Relaxed structures: Pd3In

Films of Pd3In with (100) faces were cut to different thicknesses. Each has the bulk's composition, and bare surfaces. Indices refer to the conventional cell of the ordered crystal (I4/mmm). On the tetragonal axes of the simpler crystal in which Pd and In aren't told apart, (100) is of the type {110}. The in-plane lattice was held at the bulk's, and all atoms relaxed.

The (100) surface of Pd3In (I4/mmm), 4.1 Å film, relaxed in PBEsol (Quantum ESPRESSO):
8
Lattice="7.4947 0 0 0 4.085 0 0 0 15.0436" pbc="T T F"
Pd 0 2.043 6.529
In 3.747 2.043 6.531
Pd 1.904 0 6.553
Pd 5.59 0 6.553
In 0 0 8.513
Pd 3.747 0 8.514
Pd 1.843 2.043 8.49
Pd 5.652 2.043 8.49

The (100) surface of Pd3In (I4/mmm), 6.1 Å film, relaxed in PBEsol (Quantum ESPRESSO):
12
Lattice="7.4947 0 0 0 4.085 0 0 0 17.0871" pbc="T T F"
In 3.747 2.043 6.496
Pd 1.902 0 6.556
Pd 5.593 0 6.556
Pd 0 2.043 6.558
In 0 0 8.544
Pd 3.747 0 8.544
Pd 1.884 2.043 8.544
Pd 5.61 2.043 8.544
Pd 1.902 0 10.531
Pd 5.593 0 10.531
Pd 0 2.043 10.529
In 3.747 2.043 10.591

The (100) surface of Pd3In (I4/mmm), 8.2 Å film, relaxed in PBEsol (Quantum ESPRESSO):
16
Lattice="7.4947 0 0 0 4.085 0 0 0 19.1307" pbc="T T F"
In 3.747 2.043 6.498
Pd 1.922 0 6.559
Pd 5.573 0 6.559
Pd 0 2.043 6.571
In 0 0 8.51
Pd 3.747 0 8.558
Pd 1.889 2.043 8.553
Pd 5.606 2.043 8.553
Pd 1.859 0 10.577
Pd 5.636 0 10.577
Pd 0 2.043 10.573
In 3.747 2.043 10.62
In 0 0 12.633
Pd 3.747 0 12.56
Pd 1.825 2.043 12.571
Pd 5.669 2.043 12.571
